Relaxed structures: Co5Pd2

Films of Co5Pd2 were cut with (001) or (100) faces. Each has the bulk's composition, and bare surfaces. Indices refer to the conventional cell of the ordered crystal (C2/m). On the cubic axes of the simpler crystal in which Co and Pd aren't told apart, (001) is of the type {311} and (100) is of the type {221}. The in-plane lattice was held at the bulk's, and all atoms relaxed.

Co5Pd2 (C2/m), spin-polarized, relaxed in r2SCAN:
{"group": "C2/m", "cell": {"a": 8.52, "b": 2.605, "c": 7.678, "beta": 94.4}, "sites": [["Co", "2a", 0, 0, 0], ["Co", "4i", 0.0756, 0.5, 0.2625], ["Co", "4i", 0.213, 0.5, 0.8704], ["Pd", "4i", 0.1397, 0, 0.5851]]}

The (001) surface of Co5Pd2 (C2/m), 15.1 Å film, spin-polarized, relaxed in r2SCAN:
14
Lattice="4.4542 0.0016 0 -0.7626 2.4907 0 0 0 26.8479" pbc="T T F"
Pd 0.745 0.228 6.416
Co 3.007 0.921 7.657
Co 0.809 1.61 8.57
Co 3.102 2.312 9.632
Co 1.657 0.507 10.582
Co 3.951 1.21 11.619
Pd 1.729 1.891 12.768
Pd 0.22 0.067 14.079
Co 2.452 0.751 15.229
Co 0.291 1.451 16.266
Co 2.538 2.139 17.216
Co 1.139 0.349 18.278
Co 3.395 1.039 19.191
Pd 1.204 1.731 20.432

The (001) surface of Co5Pd2 (C2/m), 15.1 Å film, spin-polarized, relaxed in PBEsol:
14
Lattice="4.4104 0.0021 0 -0.7548 2.4654 0 0 0 26.8479" pbc="T T F"
Pd 0.781 0.239 6.485
Co 3.016 0.923 7.688
Co 0.841 1.606 8.634
Co 3.077 2.29 9.667
Co 1.643 0.503 10.6
Co 3.919 1.2 11.649
Pd 1.711 1.872 12.782
Pd 0.218 0.067 14.066
Co 2.421 0.741 15.199
Co 0.286 1.436 16.248
Co 2.508 2.116 17.181
Co 1.089 0.333 18.214
Co 3.324 1.018 19.16
Pd 1.149 1.7 20.362

The (100) surface of Co5Pd2 (C2/m), 8.4 Å film, spin-polarized, relaxed in r2SCAN:
14
Lattice="2.6049 0 0 0 7.6746 0 0 0 20.8076" pbc="T T F"
Co 0 0.74 6.752
Pd 1.302 2.991 6.953
Co 0 5.44 7.689
Co 1.302 7.322 8.38
Co 0 1.721 8.894
Pd 1.302 4.028 9.41
Co 0 6.146 10.147
Co 1.302 0.514 10.66
Pd 0 2.631 11.397
Co 1.302 4.939 11.913
Co 0 7.012 12.428
Co 1.302 1.219 13.118
Pd 0 3.668 13.855
Co 1.302 5.92 14.055

The (100) surface of Co5Pd2 (C2/m), 8.4 Å film, spin-polarized, relaxed in PBEsol:
14
Lattice="2.5783 0 0 0 7.5895 0 0 0 20.8076" pbc="T T F"
Co 0 0.805 6.786
Pd 1.289 2.999 6.999
Co 0 5.321 7.721
Co 1.289 7.229 8.361
Co 0 1.681 8.91
Pd 1.289 3.988 9.443
Co 0 6.101 10.126
Co 1.289 0.484 10.681
Pd 0 2.598 11.365
Co 1.289 4.905 11.897
Co 0 6.947 12.447
Co 1.289 1.264 13.087
Pd 0 3.586 13.809
Co 1.289 5.78 14.022
